Crystal record: Ta3Nb2Ge (Cmmm)

Ta3Nb2Ge was derived from Nb5Ge (Cmmm) by replacing 60% of the Nb by Ta in an ordered pattern.

Method
We optimised the atoms and lattice with plane-wave r2SCAN in VASP, keeping the symmetry. We then ran rev-vdW-DF2 (VASP) on the result. For comparison we relaxed it with PBEsol (GPAW) and the machine-learned potential PET-OMat-S.

Computing times, on virtual CPUs of a shared Intel Xeon server
Method | k-points | One run
r2SCAN (VASP) | 8×8×10 | not given
r2SCAN (GPAW) | 8×8×10 | 4.6 min on 8 CPUs
PBEsol (GPAW) | 8×8×10 | 2 min on 4 CPUs
rev-vdW-DF2 (VASP) | 8×8×10 | not given
OFR2 (VASP) | 8×8×10 | not given
PET-OMat-S | n/a | under 1 s on 1 CPU
One run is the wall time to compute the 6-atom cell from scratch, at fixed geometry with those k-points, plus any analysis of its bands, orbitals and charges, which differs between methods.

The density of states is a broadened average over interpolated bands, and can be 20% or more from the value at the Fermi level itself.

Properties
Property | Method and value
Formation energy (eV/atom) | r2SCAN gives −0.141, PBEsol gives −0.141, PET-OMat-S gives −0.115
Volume per atom (Å³) | r2SCAN gives 17.46, PBEsol gives 17.07, PET-OMat-S gives 17.73
Bulk modulus (GPa) | PET-OMat-S gives 175
Density of states within 0.4 eV of E_F (states/eV per atom) | r2SCAN gives 0.71, PBEsol gives 0.78, rev-vdW-DF2 gives 0.79

It has no band gap in r2SCAN, and the states at the Fermi level are mainly Ta d and Nb d.

Stability
At 0 K, PET-OMat-S finds no imaginary vibration in a supercell of 24 atoms. Its r2SCAN energy of mixing from Nb5Ge and Ta5Ge in the Cmmm structure is +3 meV/atom.

Structure
{"space_group": "Cmmm (No. 65)", "abc_angstrom": [4.452, 13.492, 3.489], "angles": [90, 90, 90], "sites": [["Ge", "2c", 0, 0.5, 0.5], ["Ta", "2a", 0, 0, 0], ["Ta", "4i", 0, 0.3327, 0], ["Nb", "4j", 0, 0.16, 0.5]]}